Relaxed structures: B2SbAs

In B2SbAs, a fraction x of the B atoms was replaced by Al. Every composition used one cell of 16 atoms with 8 of these sites, and the atoms and the lattice relaxed.

AlB3Sb2As2 (Pm), relaxed in PBEsol (VASP):
{"group": "Pm", "cell": {"a": 6.506, "b": 3.67, "c": 12.438, "beta": 99.75}, "sites": [["Al", "1a", 0.2482, 0, 0.7526], ["Al", "1a", 0.7449, 0, 0.2434], ["As", "1a", 0.1882, 0, 0.5606], ["As", "1a", 0.9132, 0, 0.8104], ["As", "1b", 0.4661, 0.5, 0.8139], ["As", "1b", 0.6874, 0.5, 0.5728], ["B", "1a", 0.5002, 0, 0.5152], ["B", "1a", 0.9929, 0, 0.9824], ["B", "1b", 0.0096, 0.5, 0.5156], ["B", "1b", 0.2502, 0.5, 0.251], ["B", "1b", 0.4947, 0.5, 0.9821], ["B", "1b", 0.7473, 0.5, 0.7515], ["Sb", "1a", 0.4225, 0, 0.3252], ["Sb", "1a", 0.6811, 0, 0.0385], ["Sb", "1b", 0.1841, 0.5, 0.0528], ["Sb", "1b", 0.9695, 0.5, 0.3321]]}

AlBSbAs (Pm), relaxed in r2SCAN (VASP):
{"group": "Pm", "cell": {"a": 6.835, "b": 3.841, "c": 12.847, "beta": 97.9}, "sites": [["Al", "1a", 0.2493, 0, 0.7516], ["Al", "1a", 0.5055, 0, 0.5161], ["Al", "1a", 0.7517, 0, 0.2462], ["Al", "1a", 0.9963, 0, 0.9826], ["As", "1a", 0.1635, 0, 0.5629], ["As", "1a", 0.9068, 0, 0.7954], ["As", "1b", 0.4613, 0.5, 0.8147], ["As", "1b", 0.7162, 0.5, 0.5791], ["B", "1b", 0.0026, 0.5, 0.5158], ["B", "1b", 0.2518, 0.5, 0.2528], ["B", "1b", 0.4953, 0.5, 0.9841], ["B", "1b", 0.7471, 0.5, 0.7478], ["Sb", "1a", 0.4164, 0, 0.3113], ["Sb", "1a", 0.6587, 0, 0.0436], ["Sb", "1b", 0.2121, 0.5, 0.0662], ["Sb", "1b", 0.9655, 0.5, 0.3298]]}

AlBSbAs (Pm), relaxed in PBEsol (VASP):
{"group": "Pm", "cell": {"a": 6.824, "b": 3.817, "c": 12.798, "beta": 97.61}, "sites": [["Al", "1a", 0.2485, 0, 0.7517], ["Al", "1a", 0.5047, 0, 0.5163], ["Al", "1a", 0.7524, 0, 0.2458], ["Al", "1a", 0.9971, 0, 0.9816], ["As", "1a", 0.1609, 0, 0.5621], ["As", "1a", 0.9035, 0, 0.7939], ["As", "1b", 0.4629, 0.5, 0.815], ["As", "1b", 0.7174, 0.5, 0.5795], ["B", "1b", 0.0026, 0.5, 0.5165], ["B", "1b", 0.252, 0.5, 0.2528], ["B", "1b", 0.4954, 0.5, 0.984], ["B", "1b", 0.7463, 0.5, 0.7481], ["Sb", "1a", 0.416, 0, 0.3111], ["Sb", "1a", 0.6584, 0, 0.0431], ["Sb", "1b", 0.2145, 0.5, 0.0673], ["Sb", "1b", 0.9674, 0.5, 0.3311]]}

Al7BSb4As4 (Pm), relaxed in PBEsol (VASP):
{"group": "Pm", "cell": {"a": 7.137, "b": 4.11, "c": 13.722, "beta": 99.75}, "sites": [["Al", "1a", 0.2536, 0, 0.7512], ["Al", "1a", 0.509, 0, 0.5242], ["Al", "1a", 0.7507, 0, 0.2525], ["Al", "1a", 0.9839, 0, 0.9734], ["Al", "1b", 0.0022, 0.5, 0.522], ["Al", "1b", 0.2502, 0.5, 0.2459], ["Al", "1b", 0.5035, 0.5, 0.9785], ["As", "1a", 0.1889, 0, 0.5715], ["As", "1a", 0.901, 0, 0.7915], ["As", "1b", 0.4667, 0.5, 0.7973], ["As", "1b", 0.6935, 0.5, 0.5887], ["B", "1b", 0.7395, 0.5, 0.7442], ["Sb", "1a", 0.4414, 0, 0.3266], ["Sb", "1a", 0.6879, 0, 0.0594], ["Sb", "1b", 0.1843, 0.5, 0.0471], ["Sb", "1b", 0.9437, 0.5, 0.326]]}
